Relaxed structures: SrHOBr

Films of SrHOBr with (11-20) faces were cut to different thicknesses. Each has the bulk's composition, and bare surfaces. Indices refer to the conventional cell of the ordered crystal (P63mc). The in-plane lattice was held at the bulk's, and all atoms relaxed.

SrHOBr (P63mc), relaxed in WC (SIESTA):
{"group": "P6_3mc", "cell": {"a": 4.143, "c": 10.512}, "sites": [["Br", "2b", "1/3", "2/3", 0.6951], ["H", "2a", 0, 0, 0.3443], ["O", "2a", 0, 0, 0.4389], ["Sr", "2b", "1/3", "2/3", 0.9999]]}

The (11-20) surface of SrHOBr (P63mc), 4.1 Å film, relaxed in HSE06 (our DFT code):
16
Lattice="10.6773 0 0 0 7.2738 0 0 0 15.0721" pbc="T T F"
Br 3.301 0.965 6.229
H 1.582 3.469 6.16
H 6.92 3.805 6.16
Br 8.64 6.309 6.229
O 0.703 3.404 6.536
O 6.042 3.87 6.536
Sr 10.663 1.213 6.887
Sr 5.324 6.061 6.887
Sr 5.324 2.424 8.185
Sr 10.663 4.85 8.185
O 6.042 0.233 8.536
O 0.703 7.041 8.536
Br 8.64 2.672 8.844
Br 3.301 4.602 8.844
H 6.92 0.168 8.912
H 1.582 7.106 8.912

The (11-20) surface of SrHOBr (P63mc), 4.1 Å film, relaxed in PBEsol (our DFT code):
16
Lattice="10.4878 0 0 0 7.178 0 0 0 15.0721" pbc="T T F"
Br 3.189 1.01 6.286
H 1.63 3.397 6.316
H 6.874 3.781 6.316
Br 8.433 6.168 6.286
O 0.693 3.374 6.575
O 5.937 3.804 6.575
Sr 10.448 1.186 6.839
Sr 5.204 5.992 6.839
Sr 5.204 2.403 8.233
Sr 10.448 4.775 8.233
O 5.937 0.215 8.497
O 0.693 6.963 8.497
H 6.874 0.192 8.756
Br 8.433 2.579 8.786
Br 3.189 4.599 8.786
H 1.63 6.986 8.756

The (11-20) surface of SrHOBr (P63mc), 4.1 Å film, relaxed in r2SCAN (our DFT code):
16
Lattice="10.5897 0 0 0 7.2636 0 0 0 15.0721" pbc="T T F"
H 1.594 3.504 6.208
H 6.889 3.759 6.208
Br 3.243 0.978 6.268
Br 8.538 6.286 6.268
O 0.695 3.438 6.54
O 5.99 3.826 6.54
Sr 10.584 1.224 6.841
Sr 5.289 6.04 6.841
Sr 5.289 2.408 8.231
Sr 10.584 4.856 8.231
O 5.99 0.194 8.532
O 0.695 7.069 8.532
Br 8.538 2.654 8.804
Br 3.243 4.61 8.804
H 6.889 0.128 8.864
H 1.594 7.136 8.864

The (11-20) surface of SrHOBr (P63mc), 4.1 Å film, relaxed in r2SCAN+D3(BJ) (our DFT code):
16
Lattice="10.518 0 0 0 7.2254 0 0 0 15.0721" pbc="T T F"
H 1.585 3.522 6.198
H 6.844 3.703 6.198
Br 3.217 0.97 6.26
Br 8.476 6.256 6.26
O 0.687 3.45 6.532
O 5.946 3.775 6.532
Sr 10.516 1.233 6.826
Sr 5.257 5.993 6.826
Sr 5.257 2.38 8.246
Sr 10.516 4.846 8.246
O 5.946 0.163 8.54
O 0.687 7.063 8.54
Br 8.476 2.643 8.813
Br 3.217 4.582 8.813
H 6.844 0.091 8.874
H 1.585 7.135 8.874

The (11-20) surface of SrHOBr (P63mc), 4.1 Å film, relaxed in WC (SIESTA):
16
Lattice="10.5121 0 0 0 7.1763 0 0 0 15.0721" pbc="T T F"
Br 3.18 1.029 6.288
Br 8.436 6.148 6.288
H 1.673 3.396 6.452
H 6.929 3.781 6.452
O 0.698 3.402 6.6
O 5.954 3.774 6.6
Sr 10.446 1.21 6.811
Sr 5.19 5.966 6.811
Sr 5.19 2.378 8.261
Sr 10.446 4.798 8.261
O 5.954 0.186 8.472
O 0.698 6.991 8.472
H 6.929 0.192 8.62
H 1.673 6.984 8.62
Br 8.436 2.559 8.785
Br 3.18 4.617 8.785

The (11-20) surface of SrHOBr (P63mc), 6.2 Å film, relaxed in HSE06 (our DFT code):
24
Lattice="10.6773 0 0 0 7.2738 0 0 0 17.1442" pbc="T T F"
Br 3.303 0.891 6.044
Br 8.642 6.383 6.044
H 6.832 3.523 6.494
H 1.493 3.751 6.494
Sr 0.217 1.185 6.589
Sr 5.555 6.089 6.589
O 0.628 3.46 6.787
O 5.966 3.814 6.787
O 6.039 0.113 8.572
H 6.983 0.322 8.572
Br 8.67 2.23 8.572
Sr 5.095 2.477 8.572
Sr 10.434 4.796 8.572
Br 3.332 5.043 8.572
H 1.644 6.951 8.572
O 0.701 7.161 8.572
O 0.628 3.46 10.358
O 5.966 3.814 10.358
Sr 0.217 1.185 10.555
Sr 5.555 6.089 10.555
H 6.832 3.523 10.65
H 1.493 3.751 10.65
Br 3.303 0.891 11.1
Br 8.642 6.383 11.1

The (11-20) surface of SrHOBr (P63mc), 6.2 Å film, relaxed in PBEsol (our DFT code):
24
Lattice="10.4878 0 0 0 7.178 0 0 0 17.1442" pbc="T T F"
Br 3.231 0.903 6.116
Br 8.475 6.275 6.116
Sr 0.197 1.185 6.606
H 6.773 3.469 6.611
H 1.529 3.709 6.611
Sr 5.441 5.993 6.606
O 0.615 3.442 6.812
O 5.859 3.736 6.812
O 5.931 0.089 8.572
H 6.888 0.314 8.572
Br 8.474 2.199 8.572
Sr 4.958 2.411 8.572
Sr 10.202 4.767 8.572
Br 3.23 4.978 8.572
H 1.644 6.864 8.572
O 0.687 7.089 8.572
O 0.615 3.442 10.332
O 5.859 3.736 10.332
Sr 0.197 1.185 10.538
H 6.773 3.469 10.533
H 1.529 3.709 10.533
Sr 5.441 5.993 10.538
Br 3.231 0.903 11.028
Br 8.475 6.275 11.028

The (11-20) surface of SrHOBr (P63mc), 6.2 Å film, relaxed in r2SCAN (our DFT code):
24
Lattice="10.5897 0 0 0 7.2636 0 0 0 17.1442" pbc="T T F"
Br 3.269 0.918 6.103
Br 8.564 6.345 6.103
H 6.808 3.51 6.523
H 1.513 3.754 6.523
Sr 0.191 1.212 6.585
Sr 5.486 6.052 6.585
O 0.625 3.487 6.777
O 5.92 3.777 6.777
O 5.992 0.069 8.572
H 6.941 0.26 8.572
Br 8.569 2.261 8.572
Sr 5.058 2.434 8.572
Sr 10.353 4.829 8.572
Br 3.274 5.003 8.572
H 1.646 7.003 8.572
O 0.697 7.195 8.572
O 0.625 3.487 10.368
O 5.92 3.777 10.368
Sr 0.191 1.212 10.559
H 6.808 3.51 10.621
H 1.513 3.754 10.621
Sr 5.486 6.052 10.559
Br 3.269 0.918 11.041
Br 8.564 6.345 11.041

The (11-20) surface of SrHOBr (P63mc), 6.2 Å film, relaxed in r2SCAN+D3(BJ) (our DFT code):
24
Lattice="10.518 0 0 0 7.2254 0 0 0 17.1442" pbc="T T F"
Br 3.246 0.917 6.106
Br 8.505 6.309 6.106
H 6.772 3.467 6.532
H 1.513 3.759 6.532
Sr 0.184 1.223 6.582
Sr 5.443 6.003 6.582
O 0.621 3.493 6.771
O 5.88 3.732 6.771
O 5.953 0.044 8.572
H 6.902 0.235 8.572
Br 8.5 2.259 8.572
Sr 5.018 2.401 8.572
Sr 10.277 4.824 8.572
Br 3.241 4.967 8.572
H 1.643 6.99 8.572
O 0.694 7.181 8.572
O 0.621 3.493 10.374
O 5.88 3.732 10.374
Sr 0.184 1.223 10.562
H 6.772 3.467 10.612
H 1.513 3.759 10.612
Sr 5.443 6.003 10.562
Br 3.246 0.917 11.038
Br 8.505 6.309 11.038

The (11-20) surface of SrHOBr (P63mc), 6.2 Å film, relaxed in WC (SIESTA):
24
Lattice="10.5121 0 0 0 7.1763 0 0 0 17.1442" pbc="T T F"
Br 3.262 0.91 6.084
Br 8.518 6.266 6.084
Sr 0.224 1.195 6.603
Sr 5.48 5.981 6.603
H 6.799 3.423 6.701
H 1.543 3.753 6.701
O 0.611 3.462 6.839
O 5.867 3.714 6.839
O 5.941 0.094 8.572
H 6.902 0.367 8.572
Br 8.473 2.151 8.572
Sr 4.884 2.392 8.572
Sr 10.14 4.784 8.572
Br 3.217 5.025 8.572
H 1.646 6.81 8.572
O 0.685 7.082 8.572
O 0.611 3.462 10.305
O 5.867 3.714 10.305
H 6.799 3.423 10.443
H 1.543 3.753 10.443
Sr 0.224 1.195 10.541
Sr 5.48 5.981 10.541
Br 3.262 0.91 11.061
Br 8.518 6.266 11.061

The (11-20) surface of SrHOBr (P63mc), 8.3 Å film, relaxed in HSE06 (our DFT code):
32
Lattice="10.6773 0 0 0 7.2738 0 0 0 19.2164" pbc="T T F"
Br 3.359 0.92 6.082
Br 8.698 6.353 6.082
H 6.9 3.604 6.451
H 1.561 3.67 6.451
Sr 0.246 1.154 6.662
O 0.682 3.421 6.74
O 6.02 3.852 6.74
Sr 5.585 6.12 6.662
Br 8.596 2.314 8.487
Sr 5.18 2.452 8.463
Sr 10.518 4.822 8.463
Br 3.258 4.96 8.487
O 5.961 0.059 8.701
O 0.623 7.215 8.701
H 6.912 0.16 8.83
H 1.573 7.114 8.83
H 1.573 3.477 10.387
H 6.912 3.797 10.387
O 0.623 3.578 10.515
O 5.961 3.696 10.515
Br 3.258 1.323 10.729
Br 8.596 5.951 10.729
Sr 10.518 1.185 10.753
Sr 5.18 6.089 10.753
O 6.02 0.216 12.476
O 0.682 7.058 12.476
Sr 5.585 2.483 12.554
Sr 0.246 4.79 12.554
H 1.561 0.033 12.766
H 6.9 7.241 12.766
Br 8.698 2.717 13.135
Br 3.359 4.557 13.135

The (11-20) surface of SrHOBr (P63mc), 8.3 Å film, relaxed in PBEsol (our DFT code):
32
Lattice="10.4878 0 0 0 7.178 0 0 0 19.2164" pbc="T T F"
Br 3.273 0.941 6.166
Br 8.517 6.236 6.166
H 1.595 3.606 6.55
H 6.839 3.572 6.55
Sr 0.216 1.138 6.683
Sr 5.46 6.039 6.683
O 0.671 3.388 6.763
O 5.915 3.79 6.763
Br 8.409 2.284 8.491
Sr 5.077 2.408 8.48
Sr 10.321 4.77 8.48
Br 3.165 4.894 8.491
O 5.857 0.044 8.711
O 0.613 7.134 8.711
H 6.823 0.149 8.835
H 1.579 7.029 8.835
H 1.579 3.44 10.381
H 6.823 3.738 10.381
O 0.613 3.545 10.506
O 5.857 3.633 10.506
Sr 10.321 1.181 10.736
Br 3.165 1.305 10.725
Br 8.409 5.873 10.725
Sr 5.077 5.997 10.736
O 5.915 0.201 12.454
Sr 5.46 2.451 12.533
Sr 0.216 4.727 12.533
O 0.671 6.977 12.454
H 1.595 0.017 12.667
H 6.839 7.161 12.667
Br 8.517 2.647 13.051
Br 3.273 4.53 13.051

The (11-20) surface of SrHOBr (P63mc), 8.3 Å film, relaxed in r2SCAN (our DFT code):
32
Lattice="10.5897 0 0 0 7.2636 0 0 0 19.2164" pbc="T T F"
Br 3.312 0.947 6.131
Br 8.607 6.316 6.131
H 6.864 3.602 6.451
H 1.569 3.661 6.451
Sr 0.217 1.166 6.656
O 0.673 3.437 6.719
O 5.968 3.827 6.719
Sr 5.512 6.098 6.656
Br 8.511 2.329 8.496
Sr 5.152 2.43 8.465
Sr 10.447 4.834 8.465
Br 3.216 4.935 8.496
O 5.921 0.037 8.697
O 0.626 7.227 8.697
H 6.876 0.127 8.816
H 1.581 7.137 8.816
H 1.581 3.505 10.4
H 6.876 3.758 10.4
O 0.626 3.595 10.519
O 5.921 3.668 10.519
Br 3.216 1.303 10.72
Br 8.511 5.96 10.72
Sr 10.447 1.202 10.751
Sr 5.152 6.062 10.751
O 5.968 0.195 12.498
O 0.673 7.068 12.498
Sr 5.512 2.466 12.561
Sr 0.217 4.798 12.561
H 1.569 0.03 12.765
H 6.864 7.234 12.765
Br 8.607 2.685 13.086
Br 3.312 4.579 13.086

The (11-20) surface of SrHOBr (P63mc), 8.3 Å film, relaxed in r2SCAN+D3(BJ) (our DFT code):
32
Lattice="10.518 0 0 0 7.2254 0 0 0 19.2164" pbc="T T F"
Br 3.284 0.944 6.14
Br 8.543 6.281 6.14
H 6.82 3.56 6.436
H 1.561 3.665 6.436
Sr 0.206 1.174 6.654
O 0.665 3.442 6.703
O 5.924 3.783 6.703
Sr 5.465 6.052 6.654
Br 8.448 2.327 8.504
Sr 5.121 2.403 8.466
Sr 10.38 4.822 8.466
Br 3.189 4.898 8.504
O 5.886 0.018 8.696
O 0.627 7.207 8.696
H 6.842 0.103 8.813
H 1.583 7.122 8.813
H 1.583 3.509 10.403
H 6.842 3.716 10.403
O 0.627 3.595 10.521
O 5.886 3.631 10.521
Br 3.189 1.286 10.712
Br 8.448 5.94 10.712
Sr 10.38 1.21 10.75
Sr 5.121 6.016 10.75
O 5.924 0.171 12.514
O 0.665 7.055 12.514
Sr 5.465 2.439 12.563
Sr 0.206 4.786 12.563
H 1.561 0.053 12.78
H 6.82 7.173 12.78
Br 8.543 2.669 13.076
Br 3.284 4.557 13.076

The (11-20) surface of SrHOBr (P63mc), 8.3 Å film, relaxed in WC (SIESTA):
32
Lattice="10.5121 0 0 0 7.1763 0 0 0 19.2164" pbc="T T F"
Br 3.326 0.962 6.12
Br 8.582 6.215 6.12
H 1.63 3.62 6.629
H 6.886 3.556 6.629
Sr 0.27 1.117 6.692
Sr 5.526 6.059 6.692
O 0.685 3.38 6.782
O 5.941 3.797 6.782
Br 8.392 2.232 8.457
Sr 5.025 2.422 8.473
Sr 10.281 4.754 8.473
Br 3.136 4.945 8.457
O 5.847 0.069 8.741
O 0.591 7.107 8.741
H 6.82 0.212 8.891
H 1.564 6.964 8.891
H 1.564 3.376 10.325
H 6.82 3.8 10.325
O 0.591 3.519 10.475
O 5.847 3.657 10.475
Sr 10.281 1.166 10.743
Sr 5.025 6.01 10.743
Br 3.136 1.357 10.76
Br 8.392 5.82 10.76
O 5.941 0.209 12.434
O 0.685 6.968 12.434
Sr 5.526 2.471 12.525
Sr 0.27 4.705 12.525
H 1.63 0.032 12.587
H 6.886 7.144 12.587
Br 8.582 2.627 13.096
Br 3.326 4.55 13.096

The (11-20) surface of SrHOBr (P63mc), 10.4 Å film, relaxed in HSE06 (our DFT code):
40
Lattice="10.6773 0 0 0 7.2738 0 0 0 21.2885" pbc="T T F"
Br 3.364 0.931 6.03
Br 8.703 6.342 6.03
H 1.607 3.637 6.544
H 6.946 3.637 6.544
Sr 0.254 1.138 6.596
Sr 5.592 6.135 6.596
O 0.716 3.394 6.802
O 6.055 3.88 6.802
Br 8.631 2.302 8.465
Sr 5.192 2.467 8.508
Sr 10.531 4.807 8.508
Br 3.293 4.972 8.465
O 5.988 0.084 8.627
O 0.65 7.19 8.627
H 6.942 0.192 8.722
H 1.604 7.082 8.722
Br 3.186 1.229 10.644
Sr 10.634 1.223 10.644
O 5.873 3.606 10.644
H 6.837 3.591 10.644
O 0.535 3.668 10.644
H 1.498 3.683 10.644
Br 8.525 6.045 10.644
Sr 5.295 6.051 10.644
H 6.942 0.192 12.566
H 1.604 7.082 12.566
O 5.988 0.084 12.662
O 0.65 7.19 12.662
Br 8.631 2.302 12.823
Sr 5.192 2.467 12.781
Sr 10.531 4.807 12.781
Br 3.293 4.972 12.823
O 0.716 3.394 14.487
O 6.055 3.88 14.487
Sr 0.254 1.138 14.693
H 1.607 3.637 14.744
H 6.946 3.637 14.744
Sr 5.592 6.135 14.693
Br 3.364 0.931 15.259
Br 8.703 6.342 15.259

The (11-20) surface of SrHOBr (P63mc), 10.4 Å film, relaxed in PBEsol (our DFT code):
40
Lattice="10.4878 0 0 0 7.178 0 0 0 21.2885" pbc="T T F"
Br 3.28 0.959 6.141
Br 8.524 6.219 6.141
Sr 0.218 1.128 6.633
Sr 5.462 6.05 6.633
H 1.634 3.575 6.65
H 6.878 3.603 6.65
O 0.702 3.363 6.835
O 5.946 3.815 6.835
Br 8.441 2.276 8.494
Sr 5.089 2.417 8.533
Sr 10.333 4.761 8.533
Br 3.197 4.901 8.494
O 5.886 0.065 8.647
O 0.642 7.113 8.647
H 6.856 0.172 8.739
H 1.612 7.006 8.739
Br 3.111 1.194 10.644
Sr 10.442 1.22 10.644
O 5.773 3.542 10.644
H 6.752 3.526 10.644
O 0.53 3.636 10.644
H 1.508 3.652 10.644
Sr 5.198 5.957 10.644
Br 8.354 5.984 10.644
H 6.856 0.172 12.549
H 1.612 7.006 12.549
O 5.886 0.065 12.642
O 0.642 7.113 12.642
Br 8.441 2.276 12.795
Sr 5.089 2.417 12.755
Sr 10.333 4.761 12.755
Br 3.197 4.901 12.795
O 0.702 3.363 14.454
O 5.946 3.815 14.454
H 1.634 3.575 14.638
H 6.878 3.603 14.638
Sr 0.218 1.128 14.655
Sr 5.462 6.05 14.655
Br 3.28 0.959 15.148
Br 8.524 6.219 15.148

The (11-20) surface of SrHOBr (P63mc), 10.4 Å film, relaxed in r2SCAN (our DFT code):
40
Lattice="10.5897 0 0 0 7.2636 0 0 0 21.2885" pbc="T T F"
Br 3.316 0.966 6.094
Br 8.611 6.298 6.094
H 1.606 3.63 6.533
H 6.901 3.634 6.533
Sr 0.216 1.154 6.591
Sr 5.51 6.11 6.591
O 0.701 3.412 6.773
O 5.995 3.852 6.773
Br 8.539 2.323 8.48
Sr 5.168 2.444 8.51
Sr 10.463 4.82 8.51
Br 3.244 4.941 8.48
O 5.946 0.057 8.621
O 0.651 7.207 8.621
H 6.906 0.149 8.706
H 1.611 7.115 8.706
Br 3.165 1.214 10.644
Sr 10.553 1.236 10.644
O 5.843 3.589 10.644
H 6.809 3.574 10.644
O 0.548 3.675 10.644
H 1.515 3.69 10.644
Sr 5.259 6.027 10.644
Br 8.46 6.05 10.644
H 6.906 0.149 12.582
H 1.611 7.115 12.582
O 5.946 0.057 12.668
O 0.651 7.207 12.668
Br 8.539 2.323 12.808
Sr 5.168 2.444 12.779
Sr 10.463 4.82 12.779
Br 3.244 4.941 12.808
O 0.701 3.412 14.516
O 5.995 3.852 14.516
Sr 0.216 1.154 14.697
Sr 5.51 6.11 14.697
H 1.606 3.63 14.755
H 6.901 3.634 14.755
Br 3.316 0.966 15.194
Br 8.611 6.298 15.194

The (11-20) surface of SrHOBr (P63mc), 10.4 Å film, relaxed in r2SCAN+D3(BJ) (our DFT code):
40
Lattice="10.518 0 0 0 7.2254 0 0 0 21.2885" pbc="T T F"
Br 3.285 0.967 6.114
Br 8.544 6.259 6.114
H 1.596 3.631 6.522
H 6.855 3.594 6.522
Sr 0.199 1.162 6.593
Sr 5.458 6.063 6.593
O 0.688 3.419 6.757
O 5.947 3.807 6.757
Br 8.473 2.323 8.496
Sr 5.138 2.418 8.515
Sr 10.397 4.807 8.515
Br 3.214 4.902 8.496
O 5.911 0.038 8.62
O 0.652 7.187 8.62
H 6.871 0.126 8.701
H 1.612 7.099 8.701
Br 3.147 1.2 10.644
Sr 10.486 1.24 10.644
H 6.781 3.539 10.644
O 5.814 3.558 10.644
O 0.556 3.667 10.644
H 1.522 3.686 10.644
Sr 5.227 5.986 10.644
Br 8.406 6.026 10.644
H 6.871 0.126 12.588
H 1.612 7.099 12.588
O 5.911 0.038 12.669
O 0.652 7.187 12.669
Br 8.473 2.323 12.793
Sr 5.138 2.418 12.774
Sr 10.397 4.807 12.774
Br 3.214 4.902 12.793
O 0.688 3.419 14.531
O 5.947 3.807 14.531
Sr 0.199 1.162 14.696
Sr 5.458 6.063 14.696
H 1.596 3.631 14.766
H 6.855 3.594 14.766
Br 3.285 0.967 15.175
Br 8.544 6.259 15.175

The (11-20) surface of SrHOBr (P63mc), 10.4 Å film, relaxed in WC (SIESTA):
40
Lattice="10.5121 0 0 0 7.1763 0 0 0 21.2885" pbc="T T F"
Br 3.337 0.989 6.108
Br 8.593 6.187 6.108
Sr 0.269 1.11 6.633
Sr 5.526 6.066 6.633
H 1.676 3.578 6.736
H 6.932 3.598 6.736
O 0.723 3.354 6.861
O 5.979 3.822 6.861
Br 8.437 2.232 8.466
Sr 5.05 2.425 8.528
Sr 10.306 4.751 8.528
Br 3.181 4.945 8.466
O 5.89 0.085 8.663
O 0.634 7.092 8.663
H 6.87 0.219 8.779
H 1.614 6.957 8.779
Br 3.073 1.198 10.644
Sr 10.435 1.213 10.644
O 5.745 3.543 10.644
H 6.738 3.528 10.644
O 0.489 3.633 10.644
H 1.482 3.649 10.644
Sr 5.179 5.964 10.644
Br 8.329 5.978 10.644
H 6.87 0.219 12.51
H 1.614 6.957 12.51
O 5.89 0.085 12.625
O 0.634 7.092 12.625
Br 8.437 2.232 12.822
Sr 5.05 2.425 12.761
Sr 10.306 4.751 12.761
Br 3.181 4.945 12.822
O 0.723 3.354 14.427
O 5.979 3.822 14.427
H 1.676 3.578 14.553
H 6.932 3.598 14.553
Sr 0.269 1.11 14.655
Sr 5.526 6.066 14.655
Br 3.337 0.989 15.181
Br 8.593 6.187 15.181
